Crystal record: SnSiTe2F2 (Pmn21)

SnSiTe2F2 was built from PbSiS2F2 (Pmn21; itself made from SbOF by substitution) by replacing Pb by Sn, then replacing S by Te.

Method
rev-vdW-DF2: plane-wave DFT (VASP), gave the structure
HSE06@PBE: hybrid DFT (GPAW), at the rev-vdW-DF2 geometry
GLLB-SC: DFT with a model potential (GPAW), at the rev-vdW-DF2 geometry

Computing times, on virtual CPUs of a shared server
Method | k-points | One run
rev-vdW-DF2 (VASP) | 5×3×4 | not given
GLLB-SC (GPAW) | 5×3×4 | 3.1 min on 2 CPUs
HSE06@PBE (GPAW) | 3×2×3 | 2.6 min on 4 CPUs
One run is the wall time to compute the 12-atom cell from scratch, at fixed geometry with those k-points, plus any analysis of its bands, orbitals and charges, which differs between methods.

An atom moved by 2.0 Å as the cell relaxed, so its bonds may not be those that it was built with. The cell's proportions changed by 42% as it relaxed. A machine-learned potential finds that this structure, once disturbed, distorts and gains at least 41 meV per atom. The HSE06@PBE k-mesh misses a band edge, which was reached by a step of 0.13 eV along the rev-vdW-DF2 bands. Spin-orbit coupling is left out of the properties listed below, though the crystal holds Te.

Structure
data_SnSiTe2F2
_symmetry_space_group_name_H-M 'Pmn21'
_symmetry_Int_Tables_number 31
_cell_length_a 4.267
_cell_length_b 10.44
_cell_length_c 7.207
_cell_angle_alpha 90
_cell_angle_beta 90
_cell_angle_gamma 90
loop_
_atom_site_label
_atom_site_fract_x
_atom_site_fract_y
_atom_site_fract_z
F1 0 0.8083 0.398
F2 0 0.6028 0.2568
Si1 0 0.7501 0.1792
Te1 0 0.0996 0.6196
Te2 0 0.6519 0.8321
Sn1 0 0.1695 0.2142

Properties
Property | Method and value
Band gap (eV) | rev-vdW-DF2 gives 0.49, HSE06@PBE gives 0.98, GLLB-SC gives 1.09
Formation energy (eV/atom) | rev-vdW-DF2 gives −1.217
Volume per atom (Å³) | rev-vdW-DF2 gives 26.76
Harmonic-mean electron mass (m_e) | GLLB-SC gives 0.449

In rev-vdW-DF2 the gap is indirect; the valence edge is mainly Te p.